Tetragonal Mg6AuGa from first principles

The starting structure is a calculated one from the Alexandria database (agm005823418).

Structure relaxed by r2SCAN in our DFT code. Relaxed separately: PBEsol (our DFT code) and OFR2 (VASP).

Computing times, on virtual CPUs of a shared AMD EPYC server
Method | k-points | One run
r2SCAN (our DFT code) | 8×8×8 | 56 s on 1 CPU
r2SCAN (GPAW) | 8×8×8 | not given
PBEsol (our DFT code) | 8×8×8 | 36 s on 1 CPU
LAK (VASP) | 8×8×8 | not given
OFR2 (VASP) | 8×8×8 | not given
HSE06 (our DFT code) | 7×7×7 | 81 s on 8 CPUs
HSEsol (our DFT code) | 7×7×7 | 72 s on 8 CPUs
One run is the wall time to compute the 8-atom cell from scratch, at fixed geometry with those k-points, plus any analysis of its bands, orbitals and charges, which differs between methods.

OFR2 is an orbital-free form of r2SCAN, made for metals, which takes the density's Laplacian in place of the kinetic energy density. The density of states is a broadened average over interpolated bands, and can be 20% or more from the value at the Fermi level itself.

The crystal is tetragonal (I4/mmm). Its primitive cell in fractional coordinates:
a, b, c = 4.893, 4.893, 7.523 Å; α, β, γ = 108.98°, 71.02°, 90°
Mg 0.2468 0.7532 0.5064
Mg 0.7532 0.2468 0.4936
Mg 0.6116 0.8884 0.7767
Mg 0.3884 0.1116 0.2233
Mg 0.1116 0.3884 0.7767
Mg 0.8884 0.6116 0.2233
Ga 0.5 0.5 0
Au 0 0 0

At 0 K, PBEsol finds an imaginary vibration in a supercell of 216 atoms, which may only come from too few k-points.

Property | r2SCAN | PBEsol | OFR2
Formation energy (eV/atom) | −0.182 | −0.182 | −0.165
Volume per atom (Å³) | 19.99 | 19.89 | 19.46
Bulk modulus (GPa) | n/a | 48 | n/a
Density of states at E_F (states/eV per atom) | 0.32 | 0.34 | 0.34
Highest phonon at Γ (cm⁻¹) | n/a | 256 | n/a

It has no band gap in r2SCAN. It has none in HSE06 or HSEsol either. r2SCAN+D4 in our DFT code has no result, as its dispersion term jumps near this geometry. The machine-learned potential SevenNet-0 has no result, as it relaxes the crystal to another structure.